Relaxed structures: Sr2Ir3Rh

In Sr2Ir3Rh, a fraction x of the Sr atoms was replaced by Ca. Every composition used one cell of 6 atoms with 2 of these sites, and the atoms and the lattice relaxed.

Sr2Ir3Rh (R-3m), relaxed in r2SCAN (VASP):
{"group": "R-3m", "cell": {"a": 5.395, "c": 13.625}, "sites": [["Ir", "9d", 0, 0.5, 0.5], ["Rh", "3a", 0, 0, 0], ["Sr", "6c", 0, 0, 0.3754]]}

Sr2Ir3Rh (R-3m), relaxed in OFR2 (VASP):
{"group": "R-3m", "cell": {"a": 5.372, "c": 13.491}, "sites": [["Ir", "9d", 0, 0.5, 0.5], ["Rh", "3a", 0, 0, 0], ["Sr", "6c", 0, 0, 0.3753]]}

SrCaIr3Rh (R3m), relaxed in PBEsol (Quantum ESPRESSO):
{"group": "R3m", "cell": {"a": 5.303, "c": 13.3}, "sites": [["Ca", "3a", 0, 0, 0.6242], ["Ir", "9b", 0, 0.5, 0.5004], ["Rh", "3a", 0, 0, 0.9995], ["Sr", "3a", 0, 0, 0.3752]]}

SrCaIr3Rh (R3m), relaxed in OFR2 (VASP):
{"group": "R3m", "cell": {"a": 5.321, "c": 13.311}, "sites": [["Ca", "3a", 0, 0, 0.6241], ["Ir", "9b", 0.0002, 0.5001, 0.5004], ["Rh", "3a", 0, 0, 0.9995], ["Sr", "3a", 0, 0, 0.3752]]}

Ca2Ir3Rh (R-3m), relaxed in PBEsol (Quantum ESPRESSO):
{"group": "R-3m", "cell": {"a": 5.255, "c": 13.109}, "sites": [["Ca", "6c", 0, 0, 0.3756], ["Ir", "9d", 0, 0.5, 0.5], ["Rh", "3a", 0, 0, 0]]}

Ca2Ir3Rh (R-3m), relaxed in OFR2 (VASP):
{"group": "R-3m", "cell": {"a": 5.27, "c": 13.109}, "sites": [["Ca", "6c", 0, 0, 0.3756], ["Ir", "9d", 0, 0.5, 0.5], ["Rh", "3a", 0, 0, 0]]}
